Relaxed structures: V2W6CN7

The amount of P in V2W6CN7 was varied, by putting it in place of one N atom (site 7 of 7) in cells of 48 and 16 atoms. In each cell the atoms and the lattice relaxed.

V2W6CN7 (P3m1), relaxed in r2SCAN+SOC:
{"group": "P3m1", "cell": {"a": 2.844, "c": 22.44}, "sites": [["C", "1a", 0, 0, 0.1193], ["N", "1a", 0, 0, 0.2461], ["N", "1a", 0, 0, 0.3751], ["N", "1a", 0, 0, 0.5074], ["N", "1a", 0, 0, 0.6327], ["N", "1a", 0, 0, 0.7515], ["N", "1a", 0, 0, 0.8747], ["N", "1a", 0, 0, 0.9934], ["V", "1b", "1/3", "2/3", 0.6914], ["V", "1b", "1/3", "2/3", 0.9344], ["W", "1b", "1/3", "2/3", 0.0563], ["W", "1b", "1/3", "2/3", 0.1824], ["W", "1b", "1/3", "2/3", 0.3114], ["W", "1b", "1/3", "2/3", 0.4408], ["W", "1b", "1/3", "2/3", 0.5701], ["W", "1b", "1/3", "2/3", 0.813]]}

V2W6CN7 (P3m1), relaxed in HISS:
{"group": "P3m1", "cell": {"a": 2.822, "c": 22.205}, "sites": [["C", "1a", 0, 0, 0.1188], ["N", "1a", 0, 0, 0.2455], ["N", "1a", 0, 0, 0.3747], ["N", "1a", 0, 0, 0.5086], ["N", "1a", 0, 0, 0.6332], ["N", "1a", 0, 0, 0.7518], ["N", "1a", 0, 0, 0.8745], ["N", "1a", 0, 0, 0.9932], ["V", "1b", "1/3", "2/3", 0.6917], ["V", "1b", "1/3", "2/3", 0.9342], ["W", "1b", "1/3", "2/3", 0.0557], ["W", "1b", "1/3", "2/3", 0.1822], ["W", "1b", "1/3", "2/3", 0.3113], ["W", "1b", "1/3", "2/3", 0.4408], ["W", "1b", "1/3", "2/3", 0.5707], ["W", "1b", "1/3", "2/3", 0.8131]]}

P substituting for N (site 7 of 7) in V2W6CN7 (P3m1), 4.76% P, relaxed in r2SCAN:
{"group": "P31m", "cell": {"a": 4.962, "c": 22.544}, "sites": [["C", "1a", 0, 0, 0.1223], ["C", "2b", "1/3", "2/3", 0.1221], ["N", "1a", 0, 0, 0.0004], ["N", "1a", 0, 0, 0.2478], ["N", "1a", 0, 0, 0.3756], ["N", "1a", 0, 0, 0.506], ["N", "1a", 0, 0, 0.6301], ["N", "1a", 0, 0, 0.7487], ["N", "2b", "1/3", "2/3", 0.2476], ["N", "2b", "1/3", "2/3", 0.3753], ["N", "2b", "1/3", "2/3", 0.5056], ["N", "2b", "1/3", "2/3", 0.6295], ["N", "2b", "1/3", "2/3", 0.7468], ["N", "2b", "1/3", "2/3", 0.8724], ["N", "2b", "1/3", "2/3", 0.997], ["P", "1a", 0, 0, 0.8805], ["V", "3c", 0, 0.6311, 0.9372], ["V", "3c", 0, 0.6679, 0.6884], ["W", "3c", 0, 0.6548, 0.8092], ["W", "3c", 0, 0.6662, 0.1845], ["W", "3c", 0, 0.6666, 0.568], ["W", "3c", 0, 0.6667, 0.3122], ["W", "3c", 0, 0.6667, 0.4401], ["W", "3c", 0, 0.6686, 0.0592]]}

P substituting for N (site 7 of 7) in V2W6CN7 (P3m1), 4.76% P, relaxed in PBEsol:
{"group": "P31m", "cell": {"a": 4.939, "c": 22.435}, "sites": [["C", "1a", 0, 0, 0.8778], ["C", "2b", "1/3", "2/3", 0.8781], ["N", "1a", 0, 0, 0.0006], ["N", "1a", 0, 0, 0.2516], ["N", "1a", 0, 0, 0.3696], ["N", "1a", 0, 0, 0.494], ["N", "1a", 0, 0, 0.6243], ["N", "1a", 0, 0, 0.7522], ["N", "2b", "1/3", "2/3", 0.0033], ["N", "2b", "1/3", "2/3", 0.127], ["N", "2b", "1/3", "2/3", 0.2535], ["N", "2b", "1/3", "2/3", 0.3702], ["N", "2b", "1/3", "2/3", 0.4944], ["N", "2b", "1/3", "2/3", 0.6246], ["N", "2b", "1/3", "2/3", 0.7524], ["P", "1a", 0, 0, 0.1194], ["V", "3c", 0, 0.3319, 0.3116], ["V", "3c", 0, 0.369, 0.0628], ["W", "3c", 0, 0.3315, 0.9411], ["W", "3c", 0, 0.3332, 0.6877], ["W", "3c", 0, 0.3333, 0.5599], ["W", "3c", 0, 0.3335, 0.4321], ["W", "3c", 0, 0.3338, 0.8153], ["W", "3c", 0, 0.3461, 0.1908]]}

P substituting for N (site 7 of 7) in V2W6CN7 (P3m1), 4.76% P, relaxed in r2SCAN+SOC:
{"group": "P31m", "cell": {"a": 4.961, "c": 22.544}, "sites": [["C", "1a", 0, 0, 0.1223], ["C", "2b", "1/3", "2/3", 0.1221], ["N", "1a", 0, 0, 0.0005], ["N", "1a", 0, 0, 0.2478], ["N", "1a", 0, 0, 0.3755], ["N", "1a", 0, 0, 0.5061], ["N", "1a", 0, 0, 0.6301], ["N", "1a", 0, 0, 0.7486], ["N", "2b", "1/3", "2/3", 0.2476], ["N", "2b", "1/3", "2/3", 0.3752], ["N", "2b", "1/3", "2/3", 0.5057], ["N", "2b", "1/3", "2/3", 0.6294], ["N", "2b", "1/3", "2/3", 0.7468], ["N", "2b", "1/3", "2/3", 0.8726], ["N", "2b", "1/3", "2/3", 0.997], ["P", "1a", 0, 0, 0.8805], ["V", "3c", 0, 0.6314, 0.9372], ["V", "3c", 0, 0.6679, 0.6884], ["W", "3c", 0, 0.6548, 0.8092], ["W", "3c", 0, 0.6662, 0.1845], ["W", "3c", 0, 0.6666, 0.568], ["W", "3c", 0, 0.6667, 0.44], ["W", "3c", 0, 0.6668, 0.3122], ["W", "3c", 0, 0.6686, 0.0592]]}

P substituting for N (site 7 of 7) in V2W6CN7 (P3m1), 4.76% P, relaxed in HSE06:
{"group": "P31m", "cell": {"a": 4.936, "c": 22.411}, "sites": [["C", "1a", 0, 0, 0.1219], ["C", "2b", "1/3", "2/3", 0.1218], ["N", "1a", 0, 0, 0.2474], ["N", "1a", 0, 0, 0.3755], ["N", "1a", 0, 0, 0.5066], ["N", "1a", 0, 0, 0.6308], ["N", "1a", 0, 0, 0.7491], ["N", "1a", 0, 0, 0.9997], ["N", "2b", "1/3", "2/3", 0.2473], ["N", "2b", "1/3", "2/3", 0.3753], ["N", "2b", "1/3", "2/3", 0.5063], ["N", "2b", "1/3", "2/3", 0.6301], ["N", "2b", "1/3", "2/3", 0.7466], ["N", "2b", "1/3", "2/3", 0.8725], ["N", "2b", "1/3", "2/3", 0.9967], ["P", "1a", 0, 0, 0.881], ["V", "3c", 0, 0.3331, 0.6885], ["V", "3c", 0, 0.3706, 0.9369], ["W", "3c", 0, 0.3314, 0.0587], ["W", "3c", 0, 0.3333, 0.4402], ["W", "3c", 0, 0.3333, 0.5683], ["W", "3c", 0, 0.3337, 0.1844], ["W", "3c", 0, 0.3337, 0.3122], ["W", "3c", 0, 0.3443, 0.8091]]}

P substituting for N (site 7 of 7) in V2W6CN7 (P3m1), 4.76% P, relaxed in HISS:
{"group": "P31m", "cell": {"a": 4.919, "c": 22.33}, "sites": [["C", "1a", 0, 0, 0.1217], ["C", "2b", "1/3", "2/3", 0.1218], ["N", "1a", 0, 0, 0.2469], ["N", "1a", 0, 0, 0.3749], ["N", "1a", 0, 0, 0.5065], ["N", "1a", 0, 0, 0.6304], ["N", "1a", 0, 0, 0.7496], ["N", "1a", 0, 0, 0.9995], ["N", "2b", "1/3", "2/3", 0.2472], ["N", "2b", "1/3", "2/3", 0.3756], ["N", "2b", "1/3", "2/3", 0.5068], ["N", "2b", "1/3", "2/3", 0.63], ["N", "2b", "1/3", "2/3", 0.7468], ["N", "2b", "1/3", "2/3", 0.8718], ["N", "2b", "1/3", "2/3", 0.9972], ["P", "1a", 0, 0, 0.881], ["V", "3c", 0, 0.3339, 0.6885], ["V", "3c", 0, 0.3695, 0.9368], ["W", "3c", 0, 0.3315, 0.0587], ["W", "3c", 0, 0.3333, 0.4403], ["W", "3c", 0, 0.3334, 0.1843], ["W", "3c", 0, 0.3334, 0.5686], ["W", "3c", 0, 0.3341, 0.3123], ["W", "3c", 0, 0.3431, 0.8089]]}

P substituting for N (site 7 of 7) in V2W6CN7 (P3m1), 14.3% P, relaxed in r2SCAN:
16
Lattice="2.8761 0 0 -1.4381 2.4908 0 0 0 23.0259" pbc="T T T"
N 0 0 0.161
W 0 1.661 1.528
C 0 0 2.951
W 0 1.661 4.35
N 0 0 5.773
W 0 1.661 7.224
N 0 0 8.64
W 0 1.661 10.096
N 0 0 11.579
W 0 1.661 12.974
N 0 0 14.351
V 0 1.661 15.697
N 0 0 16.98
W 0 1.661 18.411
P 0 0 20.17
V 0 1.661 21.81

P substituting for N (site 7 of 7) in V2W6CN7 (P3m1), 14.3% P, relaxed in PBEsol:
16
Lattice="2.8603 0 0 -1.4302 2.4771 0 0 0 22.9611" pbc="T T T"
N 0 0 0.153
W 0 1.651 1.525
C 0 0 2.942
W 0 1.651 4.344
N 0 0 5.756
W 0 1.651 7.205
N 0 0 8.616
W 0 1.651 10.068
N 0 0 11.546
W 0 1.651 12.936
N 0 0 14.319
V 0 1.651 15.645
N 0 0 16.922
W 0 1.651 18.347
P 0 0 20.118
V 0 1.651 21.767

P substituting for N (site 7 of 7) in V2W6CN7 (P3m1), 14.3% P, relaxed in r2SCAN+SOC:
16
Lattice="2.8762 0 0 -1.4381 2.4909 0 0 0 23.021" pbc="T T T"
N 0 0 0.161
W 0 1.661 1.528
C 0 0 2.951
W 0 1.661 4.349
N 0 0 5.773
W 0 1.661 7.223
N 0 0 8.639
W 0 1.661 10.093
N 0 0 11.576
W 0 1.661 12.97
N 0 0 14.347
V 0 1.661 15.692
N 0 0 16.975
W 0 1.661 18.407
P 0 0 20.167
V 0 1.661 21.806

P substituting for N (site 7 of 7) in V2W6CN7 (P3m1), 14.3% P, relaxed in HSE06:
16
Lattice="2.8621 0 0 -1.4311 2.4787 0 0 0 22.8884" pbc="T T T"
N 0 0 0.156
W 0 1.652 1.509
C 0 0 2.93
W 0 1.652 4.326
N 0 0 5.734
W 0 1.652 7.179
N 0 0 8.578
W 0 1.652 10.034
N 0 0 11.529
W 0 1.652 12.903
N 0 0 14.276
V 0 1.652 15.606
N 0 0 16.879
W 0 1.652 18.3
P 0 0 20.06
V 0 1.652 21.665

P substituting for N (site 7 of 7) in V2W6CN7 (P3m1), 14.3% P, relaxed in HISS:
16
Lattice="2.8537 0 0 -1.4268 2.4714 0 0 0 22.7722" pbc="T T T"
N 0 0 0.161
W 0 1.648 1.497
C 0 0 2.915
W 0 1.648 4.3
N 0 0 5.707
W 0 1.648 7.144
N 0 0 8.533
W 0 1.648 9.981
N 0 0 11.477
W 0 1.648 12.844
N 0 0 14.202
V 0 1.648 15.531
N 0 0 16.801
W 0 1.648 18.211
P 0 0 19.959
V 0 1.648 21.532
